Relaxed structures: Mg2TaPt3

In Mg2TaPt3, one Mg atom in 8 was replaced by Zn or Cd. All runs used one cell of 24 atoms, in which the atoms and the lattice relaxed.

Mg2TaPt3 (P4/mmm), relaxed in LDA (our DFT code):
{"group": "P4/mmm", "cell": {"a": 2.856, "c": 11.165}, "sites": [["Mg", "2g", 0, 0, 0.3403], ["Pt", "1d", 0.5, 0.5, 0.5], ["Pt", "2h", 0.5, 0.5, 0.1698], ["Ta", "1a", 0, 0, 0]]}

Zn substituting for Mg in Mg2TaPt3 (P4/mmm), 1 in 8, relaxed in r2SCAN (our DFT code):
{"group": "I4mm", "cell": {"a": 5.781, "c": 22.417}, "sites": [["Mg", "2a", 0, 0, 0.3302], ["Mg", "2a", 0, 0, 0.6703], ["Mg", "2a", 0, 0, 0.8285], ["Mg", "4b", 0, 0.5, 0.17], ["Mg", "4b", 0, 0.5, 0.3292], ["Pt", "8c", 0.2479, 0.2479, 0.2488], ["Pt", "8c", 0.2479, 0.2479, 0.0862], ["Pt", "8c", 0.2496, 0.2496, 0.415], ["Ta", "2a", 0, 0, 0.5017], ["Ta", "2a", 0, 0, 0.9995], ["Ta", "4b", 0, 0.5, 0.0004], ["Zn", "2a", 0, 0, 0.1703]]}

Zn substituting for Mg in Mg2TaPt3 (P4/mmm), 1 in 8, relaxed in PBEsol (VASP):
{"group": "I4mm", "cell": {"a": 5.745, "c": 22.47}, "sites": [["Mg", "2a", 0, 0, 0.3304], ["Mg", "2a", 0, 0, 0.67], ["Mg", "2a", 0, 0, 0.8288], ["Mg", "4b", 0, 0.5, 0.1697], ["Mg", "4b", 0, 0.5, 0.3295], ["Pt", "8c", 0.2479, 0.2479, 0.2488], ["Pt", "8c", 0.2479, 0.2479, 0.0855], ["Pt", "8c", 0.2496, 0.2496, 0.4158], ["Ta", "2a", 0, 0, 0.5018], ["Ta", "2a", 0, 0, 0.9995], ["Ta", "4b", 0, 0.5, 0.0004], ["Zn", "2a", 0, 0, 0.1699]]}

Zn substituting for Mg in Mg2TaPt3 (P4/mmm), 1 in 8, relaxed in LDA (our DFT code):
{"group": "I4mm", "cell": {"a": 5.697, "c": 22.252}, "sites": [["Mg", "2a", 0, 0, 0.3302], ["Mg", "2a", 0, 0, 0.6701], ["Mg", "2a", 0, 0, 0.8287], ["Mg", "4b", 0, 0.5, 0.1699], ["Mg", "4b", 0, 0.5, 0.3293], ["Pt", "8c", 0.2478, 0.2478, 0.0861], ["Pt", "8c", 0.2479, 0.2479, 0.2488], ["Pt", "8c", 0.2495, 0.2495, 0.4152], ["Ta", "2a", 0, 0, 0.5018], ["Ta", "2a", 0, 0, 0.9995], ["Ta", "4b", 0, 0.5, 0.0004], ["Zn", "2a", 0, 0, 0.1701]]}

Zn substituting for Mg in Mg2TaPt3 (P4/mmm), 1 in 8, relaxed in r2SCAN+SOC (our DFT code):
{"group": "I4mm", "cell": {"a": 5.77, "c": 22.461}, "sites": [["Mg", "2a", 0, 0, 0.3303], ["Mg", "2a", 0, 0, 0.6702], ["Mg", "2a", 0, 0, 0.8286], ["Mg", "4b", 0, 0.5, 0.1699], ["Mg", "4b", 0, 0.5, 0.3293], ["Pt", "8c", 0.2479, 0.2479, 0.2488], ["Pt", "8c", 0.2479, 0.2479, 0.0859], ["Pt", "8c", 0.2496, 0.2496, 0.4153], ["Ta", "2a", 0, 0, 0.5018], ["Ta", "2a", 0, 0, 0.9995], ["Ta", "4b", 0, 0.5, 0.0004], ["Zn", "2a", 0, 0, 0.1703]]}

Zn substituting for Mg in Mg2TaPt3 (P4/mmm), 1 in 8, relaxed in HSE06 (our DFT code):
{"group": "I4mm", "cell": {"a": 5.767, "c": 22.487}, "sites": [["Mg", "2a", 0, 0, 0.3302], ["Mg", "2a", 0, 0, 0.6703], ["Mg", "2a", 0, 0, 0.8287], ["Mg", "4b", 0, 0.5, 0.17], ["Mg", "4b", 0, 0.5, 0.3293], ["Pt", "8c", 0.2483, 0.2483, 0.2491], ["Pt", "8c", 0.2483, 0.2483, 0.0859], ["Pt", "8c", 0.2496, 0.2496, 0.4151], ["Ta", "2a", 0, 0, 0.5016], ["Ta", "2a", 0, 0, 0.9996], ["Ta", "4b", 0, 0.5, 0.0002], ["Zn", "2a", 0, 0, 0.1702]]}

Cd substituting for Mg in Mg2TaPt3 (P4/mmm), 1 in 8, relaxed in r2SCAN (our DFT code):
{"group": "I4mm", "cell": {"a": 5.798, "c": 22.691}, "sites": [["Cd", "2a", 0, 0, 0.1693], ["Mg", "2a", 0, 0, 0.3302], ["Mg", "2a", 0, 0, 0.6701], ["Mg", "2a", 0, 0, 0.831], ["Mg", "4b", 0, 0.5, 0.1706], ["Mg", "4b", 0, 0.5, 0.3305], ["Pt", "8c", 0.2478, 0.2478, 0.752], ["Pt", "8c", 0.2488, 0.2488, 0.5829], ["Pt", "8c", 0.2495, 0.2495, 0.4151], ["Ta", "2a", 0, 0, 0.4999], ["Ta", "2a", 0, 0, 0.9989], ["Ta", "4b", 0, 0.5, 0.4991]]}

Cd substituting for Mg in Mg2TaPt3 (P4/mmm), 1 in 8, relaxed in PBEsol (VASP):
{"group": "I4mm", "cell": {"a": 5.758, "c": 22.755}, "sites": [["Cd", "2a", 0, 0, 0.1689], ["Mg", "2a", 0, 0, 0.3305], ["Mg", "2a", 0, 0, 0.6697], ["Mg", "2a", 0, 0, 0.8313], ["Mg", "4b", 0, 0.5, 0.1703], ["Mg", "4b", 0, 0.5, 0.3308], ["Pt", "8c", 0.2479, 0.2479, 0.7518], ["Pt", "8c", 0.249, 0.249, 0.5824], ["Pt", "8c", 0.2495, 0.2495, 0.4158], ["Ta", "2a", 0, 0, 0.4999], ["Ta", "2a", 0, 0, 0.999], ["Ta", "4b", 0, 0.5, 0.4992]]}

Cd substituting for Mg in Mg2TaPt3 (P4/mmm), 1 in 8, relaxed in LDA (our DFT code):
{"group": "I4mm", "cell": {"a": 5.709, "c": 22.54}, "sites": [["Cd", "2a", 0, 0, 0.1692], ["Mg", "2a", 0, 0, 0.3303], ["Mg", "2a", 0, 0, 0.6699], ["Mg", "2a", 0, 0, 0.8311], ["Mg", "4b", 0, 0.5, 0.1704], ["Mg", "4b", 0, 0.5, 0.3306], ["Pt", "8c", 0.2481, 0.2481, 0.7518], ["Pt", "8c", 0.2492, 0.2492, 0.583], ["Pt", "8c", 0.2495, 0.2495, 0.4152], ["Ta", "2a", 0, 0, 0.5], ["Ta", "2a", 0, 0, 0.9989], ["Ta", "4b", 0, 0.5, 0.4992]]}

Cd substituting for Mg in Mg2TaPt3 (P4/mmm), 1 in 8, relaxed in r2SCAN+SOC (our DFT code):
{"group": "I4mm", "cell": {"a": 5.786, "c": 22.74}, "sites": [["Cd", "2a", 0, 0, 0.1692], ["Mg", "2a", 0, 0, 0.3303], ["Mg", "2a", 0, 0, 0.67], ["Mg", "2a", 0, 0, 0.8311], ["Mg", "4b", 0, 0.5, 0.1705], ["Mg", "4b", 0, 0.5, 0.3306], ["Pt", "8c", 0.2479, 0.2479, 0.7519], ["Pt", "8c", 0.2488, 0.2488, 0.5827], ["Pt", "8c", 0.2495, 0.2495, 0.4154], ["Ta", "2a", 0, 0, 0.4999], ["Ta", "2a", 0, 0, 0.999], ["Ta", "4b", 0, 0.5, 0.4991]]}

Cd substituting for Mg in Mg2TaPt3 (P4/mmm), 1 in 8, relaxed in HSE06 (our DFT code):
{"group": "I4mm", "cell": {"a": 5.783, "c": 22.753}, "sites": [["Cd", "2a", 0, 0, 0.1692], ["Mg", "2a", 0, 0, 0.3302], ["Mg", "2a", 0, 0, 0.6701], ["Mg", "2a", 0, 0, 0.831], ["Mg", "4b", 0, 0.5, 0.1706], ["Mg", "4b", 0, 0.5, 0.3306], ["Pt", "8c", 0.2479, 0.2479, 0.752], ["Pt", "8c", 0.2488, 0.2488, 0.5828], ["Pt", "8c", 0.2496, 0.2496, 0.4152], ["Ta", "2a", 0, 0, 0.4998], ["Ta", "2a", 0, 0, 0.999], ["Ta", "4b", 0, 0.5, 0.4991]]}
